Relaxed structures: ZnO2

In ZnO2, one Zn atom in 16 was replaced by Cd or In. All runs used one cell of 48 atoms, in which the atoms and the lattice relaxed.

ZnO2 (Pa-3), relaxed in HSE06:
{"group": "Pa-3", "cell": {"a": 4.885}, "sites": [["O", "8c", 0.0858, 0.0858, 0.0858], ["Zn", "4b", 0, 0, 0.5]]}

ZnO2 (Pa-3), relaxed in r2SCAN+D4:
{"group": "Pa-3", "cell": {"a": 4.859}, "sites": [["O", "8c", 0.0879, 0.0879, 0.0879], ["Zn", "4b", 0, 0, 0.5]]}

Cd substituting for Zn in ZnO2 (Pa-3), 1 in 16, relaxed in HSE06:
{"group": "R-3", "cell": {"a": 13.89, "c": 8.517}, "sites": [["Cd", "3a", 0, 0, 0], ["O", "6c", 0, 0, 0.4146], ["O", "18f", 0.0007, 0.5004, 0.5853], ["O", "18f", 0.0267, 0.8801, 0.1469], ["O", "18f", 0.0271, 0.3881, 0.1381], ["O", "18f", 0.0295, 0.8078, 0.4729], ["O", "18f", 0.0558, 0.1975, 0.1976], ["Zn", "9e", 0, 0.5, 0], ["Zn", "18f", 0.0002, 0.2521, 0.0002], ["Zn", "18f", 0.0837, 0.1677, 0.6641]]}

Cd substituting for Zn in ZnO2 (Pa-3), 1 in 16, relaxed in PBEsol:
{"group": "R-3", "cell": {"a": 13.838, "c": 8.495}, "sites": [["Cd", "3a", 0, 0, 0], ["O", "6c", 0, 0, 0.4129], ["O", "18f", 0.0007, 0.5004, 0.587], ["O", "18f", 0.0255, 0.8792, 0.1468], ["O", "18f", 0.0259, 0.3876, 0.1379], ["O", "18f", 0.03, 0.809, 0.4724], ["O", "18f", 0.0551, 0.1981, 0.1981], ["Zn", "9e", 0, 0.5, 0], ["Zn", "18f", 0.0002, 0.2521, 0.0006], ["Zn", "18f", 0.0838, 0.9161, 0.6641]]}

Cd substituting for Zn in ZnO2 (Pa-3), 1 in 16, relaxed in r2SCAN:
{"group": "R-3", "cell": {"a": 13.852, "c": 8.499}, "sites": [["Cd", "3a", 0, 0, 0], ["O", "6c", 0, 0, 0.4126], ["O", "18f", 0.0007, 0.5004, 0.5873], ["O", "18f", 0.0253, 0.8788, 0.1469], ["O", "18f", 0.0258, 0.3876, 0.1377], ["O", "18f", 0.0302, 0.8092, 0.4722], ["O", "18f", 0.0549, 0.198, 0.198], ["Zn", "9e", 0, 0.5, 0], ["Zn", "18f", 0.0001, 0.2522, 0.0005], ["Zn", "18f", 0.0838, 0.1677, 0.664]]}

Cd substituting for Zn in ZnO2 (Pa-3), 1 in 16, relaxed in r2SCAN+D4:
{"group": "R-3", "cell": {"a": 13.813, "c": 8.476}, "sites": [["Cd", "3a", 0, 0, 0], ["O", "6c", 0, 0, 0.4124], ["O", "18f", 0.0007, 0.5004, 0.5875], ["O", "18f", 0.0252, 0.8787, 0.1469], ["O", "18f", 0.0257, 0.3876, 0.1378], ["O", "18f", 0.0303, 0.8094, 0.4721], ["O", "18f", 0.0547, 0.198, 0.198], ["Zn", "9e", 0, 0.5, 0], ["Zn", "18f", 0.0001, 0.2522, 0.0006], ["Zn", "18f", 0.0838, 0.9162, 0.6641]]}

In substituting for Zn in ZnO2 (Pa-3), 1 in 16, spin-polarized, relaxed in HSE06:
{"group": "R-3", "cell": {"a": 13.846, "c": 8.573}, "sites": [["In", "3a", 0, 0, 0], ["O", "6c", 0, 0, 0.3758], ["O", "18f", 0.0021, 0.5013, 0.4151], ["O", "18f", 0.0267, 0.3891, 0.1391], ["O", "18f", 0.029, 0.8074, 0.4711], ["O", "18f", 0.029, 0.8839, 0.1332], ["O", "18f", 0.056, 0.1984, 0.1911], ["Zn", "9e", 0, 0.5, 0], ["Zn", "18f", 0, 0.7454, 0.9986], ["Zn", "18f", 0.0803, 0.9178, 0.6621]]}

In substituting for Zn in ZnO2 (Pa-3), 1 in 16, spin-polarized, relaxed in PBEsol:
{"group": "R-3", "cell": {"a": 13.798, "c": 8.55}, "sites": [["In", "3a", 0, 0, 0], ["O", "6c", 0, 0, 0.3736], ["O", "18f", 0.0023, 0.5014, 0.4135], ["O", "18f", 0.0255, 0.3886, 0.1389], ["O", "18f", 0.0278, 0.882, 0.1338], ["O", "18f", 0.0295, 0.8088, 0.4707], ["O", "18f", 0.0556, 0.1994, 0.1918], ["Zn", "9e", 0, 0.5, 0], ["Zn", "18f", 0, 0.745, 0.9981], ["Zn", "18f", 0.0802, 0.9178, 0.6622]]}

In substituting for Zn in ZnO2 (Pa-3), 1 in 16, spin-polarized, relaxed in r2SCAN:
{"group": "R-3", "cell": {"a": 13.81, "c": 8.557}, "sites": [["In", "3a", 0, 0, 0], ["O", "6c", 0, 0, 0.3737], ["O", "18f", 0.0024, 0.5014, 0.4132], ["O", "18f", 0.0254, 0.3886, 0.1386], ["O", "18f", 0.0275, 0.8821, 0.1332], ["O", "18f", 0.0297, 0.809, 0.4706], ["O", "18f", 0.0554, 0.1991, 0.1918], ["Zn", "9e", 0, 0.5, 0], ["Zn", "18f", 0, 0.7451, 0.9983], ["Zn", "18f", 0.0804, 0.9179, 0.6623]]}

In substituting for Zn in ZnO2 (Pa-3), 1 in 16, spin-polarized, relaxed in r2SCAN+D4:
{"group": "R-3", "cell": {"a": 13.772, "c": 8.532}, "sites": [["In", "3a", 0, 0, 0], ["O", "6c", 0, 0, 0.3736], ["O", "18f", 0.0024, 0.5015, 0.413], ["O", "18f", 0.0253, 0.3886, 0.1386], ["O", "18f", 0.0273, 0.882, 0.1333], ["O", "18f", 0.0298, 0.8091, 0.4705], ["O", "18f", 0.0553, 0.1991, 0.1919], ["Zn", "9e", 0, 0.5, 0], ["Zn", "18f", 0, 0.255, 0.0017], ["Zn", "18f", 0.0805, 0.9179, 0.6623]]}
